Relaxed structures: Zn5S2Te3

Films of Zn5S2Te3 with (100) faces were cut to different thicknesses. Each has the bulk's composition, and bare surfaces. Indices refer to the conventional cell of the ordered crystal (I-4m2). On the cubic axes of the simpler crystal in which S and Te aren't told apart, (100) is of the type {110}. The in-plane lattice was held at the bulk's, and all atoms relaxed.

Zn5S2Te3 (I-4m2), relaxed in HSE06:
{"group": "I-4m2", "cell": {"a": 4.163, "c": 28.981}, "sites": [["S", "4f", 0, 0.5, 0.0418], ["Te", "2c", 0, 0.5, 0.25], ["Te", "4f", 0, 0.5, 0.6396], ["Zn", "2a", 0, 0, 0], ["Zn", "4e", 0, 0, 0.1947], ["Zn", "4e", 0, 0, 0.4157]]}

Zn5S2Te3 (I-4m2), relaxed in r2SCAN+rVV10:
{"group": "I-4m2", "cell": {"a": 4.127, "c": 28.586}, "sites": [["S", "4f", 0, 0.5, 0.5415], ["Te", "2d", 0, 0.5, 0.75], ["Te", "4f", 0, 0.5, 0.1393], ["Zn", "2b", 0, 0, 0.5], ["Zn", "4e", 0, 0, 0.0838], ["Zn", "4e", 0, 0, 0.3055]]}

The (100) surface of Zn5S2Te3 (I-4m2), 4.1 Å film, relaxed in HSE06:
20
Lattice="4.163 0 0 0 28.9815 0 0 0 15.0564" pbc="T T F"
Te 0 4.932 5.567
Te 0 10.048 5.647
Te 0 21.93 6.233
Zn 2.082 11.262 6.554
Zn 2.082 5.807 6.827
Zn 0 2.709 6.871
S 0 27.572 7.187
Zn 2.082 22.948 7.383
Zn 2.082 28.595 7.353
S 2.082 1.859 7.476
S 0 16.35 7.58
Zn 0 8.458 7.674
Zn 0 14.104 7.704
S 2.082 13.081 7.869
Zn 2.082 17.2 8.185
Zn 0 20.298 8.229
Zn 0 25.753 8.502
Te 2.082 7.439 8.823
Te 2.082 24.539 9.409
Te 2.082 19.423 9.489

The (100) surface of Zn5S2Te3 (I-4m2), 4.1 Å film, relaxed in PBEsol:
20
Lattice="4.1125 0 0 0 28.5728 0 0 0 15.0564" pbc="T T F"
Te 0 4.823 5.618
Te 0 9.958 5.648
Te 0 21.654 6.253
Zn 2.056 11.12 6.621
Zn 2.056 5.721 6.858
Zn 0 2.655 6.977
S 0 27.162 7.068
Zn 2.056 28.176 7.321
S 0 16.105 7.445
Zn 2.056 22.633 7.432
S 2.056 1.819 7.611
Zn 0 8.347 7.624
Zn 0 13.89 7.736
S 2.056 12.875 7.989
Zn 2.056 16.942 8.079
Zn 0 20.007 8.199
Zn 0 25.407 8.435
Te 2.056 7.367 8.804
Te 2.056 19.109 9.438
Te 2.056 24.245 9.408

The (100) surface of Zn5S2Te3 (I-4m2), 4.1 Å film, relaxed in r2SCAN:
20
Lattice="4.1442 0 0 0 28.7614 0 0 0 15.0564" pbc="T T F"
Te 0 4.932 5.606
Te 0 9.94 5.654
Te 0 21.784 6.191
Zn 2.072 11.146 6.563
Zn 0 2.7 6.875
Zn 2.072 5.792 6.869
S 0 27.351 7.209
Zn 2.072 22.764 7.366
Zn 2.072 28.366 7.364
S 2.072 1.843 7.454
S 0 16.224 7.603
Zn 0 8.383 7.69
Zn 0 13.985 7.693
S 2.072 12.971 7.848
Zn 2.072 17.08 8.182
Zn 0 20.172 8.188
Zn 0 25.526 8.493
Te 2.072 7.403 8.865
Te 2.072 24.321 9.403
Te 2.072 19.313 9.451

The (100) surface of Zn5S2Te3 (I-4m2), 6.2 Å film, relaxed in HSE06 (doubtful: the cells may differ in a second way, such as a distortion that only some of them made, so their differences needn't come from the stated change):
30
Lattice="4.163 0 0 0 28.9815 0 0 0 17.1128" pbc="T T F"
Te 0 4.095 6.201
Te 0 10.385 6.23
Te 0 21.702 6.215
S 0 15.756 6.511
S 0 27.886 6.543
Zn 2.082 5.438 6.854
Zn 2.082 11.691 6.949
Zn 2.082 16.754 6.868
Zn 2.082 23.053 6.853
Zn 2.082 28.855 6.958
S 2.082 1.557 8.556
Zn 0 2.833 8.556
Te 2.082 7.411 8.556
Zn 0 9.078 8.556
S 2.082 13.344 8.556
Zn 0 14.609 8.556
Te 2.082 18.765 8.556
Zn 0 20.423 8.556
Te 2.082 25.023 8.556
Zn 0 26.677 8.556
Zn 2.082 11.691 10.164
Zn 2.082 16.754 10.245
Zn 2.082 28.855 10.155
Zn 2.082 5.438 10.258
Zn 2.082 23.053 10.26
S 0 15.756 10.602
S 0 27.886 10.57
Te 0 4.095 10.912
Te 0 10.385 10.883
Te 0 21.702 10.898

The (100) surface of Zn5S2Te3 (I-4m2), 6.2 Å film, relaxed in PBEsol (doubtful: the cells may differ in a second way, such as a distortion that only some of them made, so their differences needn't come from the stated change):
30
Lattice="4.1125 0 0 0 28.5728 0 0 0 17.1128" pbc="T T F"
Te 0 4.026 6.215
Te 0 10.234 6.241
Te 0 21.388 6.229
S 0 15.517 6.515
S 0 27.485 6.542
Zn 2.056 5.349 6.908
Zn 2.056 16.502 6.917
Zn 2.056 22.718 6.905
Zn 2.056 11.517 6.995
Zn 2.056 28.438 7.002
S 2.056 1.555 8.556
Zn 0 2.811 8.556
Te 2.056 7.328 8.556
Zn 0 8.977 8.556
S 2.056 13.176 8.556
Zn 0 14.419 8.556
Te 2.056 18.518 8.556
Zn 0 20.156 8.556
Te 2.056 24.693 8.556
Zn 0 26.328 8.556
Zn 2.056 11.517 10.118
Zn 2.056 28.438 10.111
Zn 2.056 5.349 10.204
Zn 2.056 16.502 10.196
Zn 2.056 22.718 10.208
S 0 15.517 10.598
S 0 27.485 10.57
Te 0 4.026 10.897
Te 0 10.234 10.872
Te 0 21.388 10.884

The (100) surface of Zn5S2Te3 (I-4m2), 6.2 Å film, relaxed in r2SCAN (doubtful: the cells may differ in a second way, such as a distortion that only some of them made, so their differences needn't come from the stated change):
30
Lattice="4.1442 0 0 0 28.7614 0 0 0 17.1128" pbc="T T F"
Te 0 4.06 6.206
Te 0 10.313 6.235
Te 0 21.54 6.224
S 0 15.623 6.514
S 0 27.683 6.545
Zn 2.072 5.383 6.883
Zn 2.072 16.606 6.893
Zn 2.072 22.872 6.885
Zn 2.072 11.599 6.972
Zn 2.072 28.636 6.978
S 2.072 1.557 8.556
Zn 0 2.818 8.556
Te 2.072 7.361 8.556
Zn 0 9.021 8.556
S 2.072 13.251 8.556
Zn 0 14.499 8.556
Te 2.072 18.621 8.556
Zn 0 20.271 8.556
Te 2.072 24.85 8.556
Zn 0 26.494 8.556
Zn 2.072 11.599 10.141
Zn 2.072 28.636 10.135
Zn 2.072 5.383 10.23
Zn 2.072 16.606 10.22
Zn 2.072 22.872 10.228
S 0 15.623 10.599
S 0 27.683 10.568
Te 0 4.06 10.907
Te 0 10.313 10.878
Te 0 21.54 10.889

The (100) surface of Zn5S2Te3 (I-4m2), 8.2 Å film, relaxed in HSE06:
40
Lattice="4.163 0 0 0 28.9815 0 0 0 19.1692" pbc="T T F"
Te 0 21.697 5.875
Te 0 4.139 6.257
Te 0 10.437 6.386
S 0 28.006 6.437
S 0 15.56 6.543
Zn 2.082 22.983 6.656
Zn 2.082 16.562 6.884
Zn 2.082 28.896 7.011
Zn 2.082 5.404 7.075
Zn 2.082 11.646 7.288
Zn 0 20.317 8.113
Zn 0 26.561 8.242
Te 2.082 18.707 8.367
Te 2.082 24.938 8.354
Zn 0 2.78 8.512
Zn 0 8.956 8.549
Zn 0 14.545 8.628
S 2.082 1.525 8.66
Te 2.082 7.335 8.801
S 2.082 13.311 8.858
S 0 27.802 10.311
Te 0 21.826 10.368
Zn 2.082 0.055 10.541
S 0 16.016 10.509
Zn 2.082 23.447 10.62
Zn 2.082 17.27 10.657
Te 0 4.216 10.802
Te 0 10.447 10.815
Zn 2.082 12.07 10.927
Zn 2.082 5.826 11.056
Zn 0 26.136 11.881
Zn 0 19.895 12.094
Zn 0 14.405 12.159
Zn 0 2.071 12.285
Zn 0 8.493 12.513
S 2.082 1.069 12.626
S 2.082 13.515 12.732
Te 2.082 24.927 12.783
Te 2.082 18.629 12.913
Te 2.082 7.207 13.294

The (100) surface of Zn5S2Te3 (I-4m2), 8.2 Å film, relaxed in PBEsol:
40
Lattice="4.1125 0 0 0 28.5728 0 0 0 19.1692" pbc="T T F"
Te 0 21.382 5.898
Te 0 4.068 6.285
Te 0 10.288 6.411
S 0 27.613 6.447
S 0 15.313 6.559
Zn 2.056 22.646 6.709
Zn 2.056 16.305 6.942
Zn 2.056 5.311 7.134
Zn 2.056 28.479 7.065
Zn 2.056 11.471 7.343
Zn 0 20.046 8.13
Zn 0 26.203 8.252
Te 2.056 18.452 8.379
Te 2.056 24.596 8.369
Zn 0 2.753 8.534
Zn 0 8.846 8.568
Zn 0 14.347 8.642
S 2.056 1.519 8.68
Te 2.056 7.242 8.82
S 2.056 13.135 8.878
Te 0 21.528 10.35
S 0 27.422 10.291
Zn 2.056 0.06 10.527
S 0 15.806 10.489
Zn 2.056 17.04 10.635
Zn 2.056 23.132 10.601
Te 0 4.165 10.791
Te 0 10.31 10.8
Zn 2.056 11.917 10.917
Zn 2.056 5.759 11.039
Zn 0 25.758 11.827
Zn 0 19.597 12.035
Zn 0 14.193 12.104
Zn 0 2.019 12.227
Zn 0 8.359 12.46
S 2.056 1.027 12.61
S 2.056 13.326 12.722
Te 2.056 24.574 12.759
Te 2.056 18.354 12.884
Te 2.056 7.096 13.271

The (100) surface of Zn5S2Te3 (I-4m2), 8.2 Å film, relaxed in r2SCAN:
40
Lattice="4.1442 0 0 0 28.7614 0 0 0 19.1692" pbc="T T F"
Te 0 21.529 5.89
Te 0 4.097 6.273
Te 0 10.367 6.401
S 0 27.808 6.444
S 0 15.42 6.55
Zn 2.072 22.797 6.681
Zn 2.072 16.409 6.911
Zn 2.072 28.678 7.035
Zn 2.072 5.347 7.102
Zn 2.072 11.558 7.312
Zn 0 20.169 8.128
Zn 0 26.374 8.243
Te 2.072 24.759 8.349
Te 2.072 18.563 8.361
Zn 0 2.762 8.53
Zn 0 8.902 8.563
Zn 0 14.435 8.635
S 2.072 1.52 8.673
Te 2.072 7.285 8.8
S 2.072 13.217 8.868
S 0 27.597 10.301
Te 0 21.666 10.369
Zn 2.072 0.054 10.534
S 0 15.9 10.496
Zn 2.072 17.143 10.639
Zn 2.072 23.283 10.606
Te 0 4.182 10.808
Te 0 10.378 10.82
Zn 2.072 11.993 10.926
Zn 2.072 5.788 11.042
Zn 0 25.939 11.857
Zn 0 14.297 12.134
Zn 0 19.728 12.067
Zn 0 2.029 12.259
Zn 0 8.417 12.488
S 2.072 1.039 12.62
S 2.072 13.427 12.725
Te 2.072 24.747 12.769
Te 2.072 18.478 12.896
Te 2.072 7.149 13.28

The (100) surface of Zn5S2Te3 (I-4m2), 8.2 Å film, relaxed in r2SCAN+rVV10:
40
Lattice="4.1269 0 0 0 28.587 0 0 0 19.1692" pbc="T T F"
Te 0 21.393 5.892
Te 0 4.062 6.273
Te 0 10.302 6.398
S 0 27.643 6.437
S 0 15.313 6.544
Zn 2.063 22.656 6.696
Zn 2.063 16.303 6.916
Zn 2.063 28.51 7.038
Zn 2.063 5.309 7.114
Zn 2.063 11.488 7.321
Zn 0 20.051 8.131
Zn 0 26.221 8.241
Te 2.063 18.45 8.366
Te 2.063 24.612 8.358
Zn 0 2.749 8.534
Zn 0 8.855 8.562
Zn 0 14.349 8.635
S 2.063 1.515 8.681
Te 2.063 7.243 8.806
S 2.063 13.14 8.876
S 0 27.433 10.293
Te 0 21.536 10.363
Zn 2.063 0.055 10.534
S 0 15.808 10.488
Zn 2.063 17.043 10.636
Zn 2.063 23.148 10.607
Te 0 4.157 10.803
Te 0 10.319 10.812
Zn 2.063 11.928 10.929
Zn 2.063 5.757 11.038
Zn 0 25.782 11.848
Zn 0 14.217 12.131
Zn 0 19.602 12.055
Zn 0 2.01 12.253
Zn 0 8.362 12.473
S 2.063 1.019 12.625
S 2.063 13.349 12.732
Te 2.063 24.596 12.771
Te 2.063 18.356 12.896
Te 2.063 7.099 13.277
